Relaxed structures: TiNbRh6In4

In TiNbRh6In4, every In atom was replaced by Ga, Tl or Pb. Each began in the structure of TiNbRh6In4, and the atoms and the lattice relaxed within its symmetry.

TiNbRh6In4 (Cmmm), relaxed in PBEsol:
{"group": "Cmmm", "cell": {"a": 6.193, "b": 20.322, "c": 3.042}, "sites": [["In", "4i", 0, 0.1646, 0], ["In", "4i", 0, 0.3341, 0], ["Nb", "2a", 0, 0, 0], ["Rh", "4f", 0.25, 0.25, 0.5], ["Rh", "8q", 0.2432, 0.425, 0.5], ["Ti", "2b", 0, 0.5, 0]]}

TiNbRh6In4 (Cmmm), relaxed in HSE06:
{"group": "Cmmm", "cell": {"a": 6.181, "b": 20.314, "c": 3.096}, "sites": [["In", "4i", 0, 0.1652, 0], ["In", "4i", 0, 0.3346, 0], ["Nb", "2a", 0, 0, 0], ["Rh", "4f", 0.25, 0.25, 0.5], ["Rh", "8q", 0.2479, 0.4279, 0.5], ["Ti", "2b", 0, 0.5, 0]]}

TiNbRh6Ga4 (Cmmm), relaxed in PBEsol:
{"group": "Cmmm", "cell": {"a": 5.792, "b": 19.906, "c": 2.895}, "sites": [["Ga", "4i", 0, 0.1695, 0], ["Ga", "4i", 0, 0.3294, 0], ["Nb", "2a", 0, 0, 0], ["Rh", "4f", 0.25, 0.25, 0.5], ["Rh", "8q", 0.2473, 0.4076, 0.5], ["Ti", "2b", 0, 0.5, 0]]}

TiNbRh6Ga4 (Cmmm), relaxed in HSE06:
{"group": "Cmmm", "cell": {"a": 5.819, "b": 19.857, "c": 2.907}, "sites": [["Ga", "4i", 0, 0.1695, 0], ["Ga", "4i", 0, 0.3294, 0], ["Nb", "2a", 0, 0, 0], ["Rh", "4f", 0.25, 0.25, 0.5], ["Rh", "8q", 0.2469, 0.4076, 0.5], ["Ti", "2b", 0, 0.5, 0]]}

TiNbRh6Tl4 (Cmmm), relaxed in PBEsol:
{"group": "Cmmm", "cell": {"a": 6.301, "b": 20.603, "c": 3.098}, "sites": [["Nb", "2a", 0, 0, 0], ["Rh", "4f", 0.25, 0.25, 0.5], ["Rh", "8q", 0.2445, 0.4301, 0.5], ["Ti", "2b", 0, 0.5, 0], ["Tl", "4i", 0, 0.1631, 0], ["Tl", "4i", 0, 0.336, 0]]}

TiNbRh6Tl4 (Cmmm), relaxed in HSE06:
{"group": "Cmmm", "cell": {"a": 6.222, "b": 20.95, "c": 3.118}, "sites": [["Nb", "2a", 0, 0, 0], ["Rh", "4f", 0.25, 0.25, 0.5], ["Rh", "8q", 0.2479, 0.4313, 0.5], ["Ti", "2b", 0, 0.5, 0], ["Tl", "4i", 0, 0.1638, 0], ["Tl", "4i", 0, 0.3361, 0]]}

TiNbRh6Pb4 (Cmmm), unstable to distortion according to a learned potential, relaxed in PBEsol:
{"group": "Cmmm", "cell": {"a": 6.962, "b": 19.053, "c": 3.119}, "sites": [["Nb", "2a", 0, 0, 0], ["Pb", "4i", 0, 0.1576, 0], ["Pb", "4i", 0, 0.3335, 0], ["Rh", "4f", 0.25, 0.25, 0.5], ["Rh", "8q", 0.2239, 0.4286, 0.5], ["Ti", "2b", 0, 0.5, 0]]}

TiNbRh6Pb4 (Cmmm), unstable to distortion according to a learned potential, relaxed in HSE06:
{"group": "Cmmm", "cell": {"a": 6.978, "b": 19.107, "c": 3.114}, "sites": [["Nb", "2a", 0, 0, 0], ["Pb", "4i", 0, 0.1574, 0], ["Pb", "4i", 0, 0.333, 0], ["Rh", "4f", 0.25, 0.25, 0.5], ["Rh", "8q", 0.2217, 0.4287, 0.5], ["Ti", "2b", 0, 0.5, 0]]}
